Relaxed structures: NiIn2S4

A uniaxial stress strained NiIn2S4 along [111]. Positive strain is tensile. The atoms and the rest of the lattice relaxed, so that the only stress is the imposed one.

NiIn2S4 (Fd-3m), -0.75% uniaxial strain along [111], spin-polarized, relaxed in PBEsol:
{"group": "R-3m", "cell": {"a": 7.349, "c": 17.826}, "sites": [["In", "3b", 0, 0, 0.5], ["In", "9e", 0, 0.5, 0], ["Ni", "6c", 0, 0, 0.1244], ["S", "6c", 0, 0, 0.248], ["S", "18h", 0.0054, 0.5027, 0.7507]]}

NiIn2S4 (Fd-3m), -1.5% uniaxial strain along [111], spin-polarized, relaxed in PBEsol:
{"group": "R-3m", "cell": {"a": 7.367, "c": 17.691}, "sites": [["In", "3b", 0, 0, 0.5], ["In", "9e", 0, 0.5, 0], ["Ni", "6c", 0, 0, 0.1239], ["S", "6c", 0, 0, 0.248], ["S", "18h", 0.0055, 0.5028, 0.7507]]}

NiIn2S4 (Fd-3m), -2.25% uniaxial strain along [111], spin-polarized, relaxed in PBEsol:
{"group": "R-3m", "cell": {"a": 7.385, "c": 17.556}, "sites": [["In", "3b", 0, 0, 0.5], ["In", "9e", 0, 0.5, 0], ["Ni", "6c", 0, 0, 0.1233], ["S", "6c", 0, 0, 0.248], ["S", "18h", 0.0057, 0.5028, 0.7507]]}

NiIn2S4 (Fd-3m), -2.25% uniaxial strain along [111], other dimensions held, spin-polarized, relaxed in PBEsol:
{"group": "R-3m", "cell": {"a": 7.332, "c": 17.556}, "sites": [["In", "3b", 0, 0, 0.5], ["In", "9e", 0, 0.5, 0], ["Ni", "6c", 0, 0, 0.1236], ["S", "6c", 0, 0, 0.2477], ["S", "18h", 0.0064, 0.5032, 0.7508]]}
